Cubic ErAuAl from first principles

This crystal was modelled from LuAuSn (F-43m) by replacing Sn by Al, then replacing Lu by Er.

How was it computed?
We optimised the atoms and lattice with plane-wave PBE in VASP, keeping the symmetry. For comparison we relaxed it with the machine-learned potential MACE-MPA-0 and r2SCAN (VASP).

Computing times, on virtual CPUs of a shared server
Method | k-points | Work | Runs | Total CPU time
PBE (VASP) | 10×10×10 | 6 cells of 3 atoms, relaxed, with phonons | 65 | 8.4 h
r2SCAN (VASP) | 10×10×10 | 6 cells of 3 atoms, relaxed, some with phonons | 35 | 19 h
MACE-MPA-0 | n/a | 6 cells of 3 atoms, relaxed, some with phonons and elastic constants | 80 | 0.9 min
This crystal was computed as one of a series. A total includes any relaxation, mostly from another method's geometry, and further runs for band edges, spin states, other properties or references, whose cells and meshes can differ.

The density of states is a broadened average over interpolated bands, and can be 20% or more from the value at the Fermi level itself. PBE: Without U the 4f levels lie too near the Fermi level. r2SCAN: Without U the 4f levels lie too near the Fermi level. The Fermi velocity is from interpolated bands, which at times puts it 10 to 20% too low. The spins were started parallel, and another order may lie lower.

Where are the atoms?
{"space_group": "F-43m (No. 216)", "abc_angstrom": [6.621, 6.621, 6.621], "angles": [90, 90, 90], "sites": [["Al", "4a", 0, 0, 0], ["Er", "4b", 0, 0, 0.5], ["Au", "4d", 0.25, 0.25, 0.75]]}

What does the calculation predict?
Property | PBE | MACE-MPA-0 | r2SCAN
Formation energy (eV/atom) | −0.589 | −0.611 | n/a
Spin moment per atom (μB) | 0.88 | n/a | 1.12
Volume per atom (Å³) | 24.19 | 23.81 | n/a
Bulk modulus (GPa) | n/a | 68 | n/a
Density of states at E_F (states/eV per atom) | 2.37 | n/a | 1.24
Highest phonon at Γ (cm⁻¹) | 174 | 198 | n/a
Mean Fermi velocity (10⁵ m/s) | 1.4 | n/a | 2.3

It has no band gap in PBE, and the states at the Fermi level are mainly Er f. All-electron PBEsol in the program Elk has no result, as it failed a test of convergence.

What is known of its stability?
At 0 K, PBE finds no imaginary vibration at the zone centre.